Monoclinic Sc2MgCdGa2O8 from first principles

This crystal was built from ScCdGaO4 (R3m; itself made from InGaZnO4 by substitution) by replacing 50% of the Cd by Mg in an ordered pattern.

How was it computed?
Structure relaxed by PBEsol in the program VASP. Also run on that structure: the hybrid B3LYP (VASP). Relaxed separately: the machine-learned potential SevenNet-l3i5.

Computing times, on virtual CPUs of a shared server
Method | k-points | One run
PBEsol (VASP) | 8×5×3 | not given
SCAN (GPAW) | 8×5×3 | 29 min on 8 CPUs
B3LYP (VASP) | 5×3×2 | not given
SevenNet-l3i5 | n/a | 1.9 s on 1 CPU
One run is the wall time to compute the 14-atom cell from scratch, at fixed geometry with those k-points, plus any analysis of its bands, orbitals and charges, which differs between methods.

Where are the atoms?
The crystal is monoclinic (Pm). Its primitive cell in extended XYZ format, in Å:
14
Lattice="-1.6522 -2.8616 0 -5.0079 2.8913 -0.0048 1.6633 -0.9603 -8.6361" pbc="T T T"
O -3.32 1.917 -0.934
O -1.634 -0.964 -0.737
O -0.052 0.03 -7.511
O -3.272 -0.019 -7.534
O -3.343 1.93 -5.775
O -1.694 -0.93 -5.521
O 0.136 -0.079 -3.669
O -3.46 0.09 -3.621
Sc -3.344 1.93 -8.346
Sc -1.677 -0.939 -8.541
Ga -0.016 0.009 -5.58
Ga -3.34 0.021 -5.567
Mg -3.338 1.927 -2.912
Cd -1.682 -0.937 -2.874

What does the calculation predict?
Property | PBEsol | B3LYP | SevenNet-l3i5
Band gap (eV) | 2.43 | 4.46 | n/a
Formation energy (eV/atom) | −2.524 | n/a | −2.422
Volume per atom (Å³) | 11.79 | n/a | 12.19
Bulk modulus (GPa) | n/a | n/a | 148

In PBEsol the gap is indirect; the valence edge is mainly O p.

What is known of its stability?
At 0 K, SevenNet-l3i5 finds no imaginary vibration in a supercell of 28 atoms. Its PBEsol energy of mixing from ScCdGaO4 and ScMgGaO4 in the R3m structure is +4 meV/atom.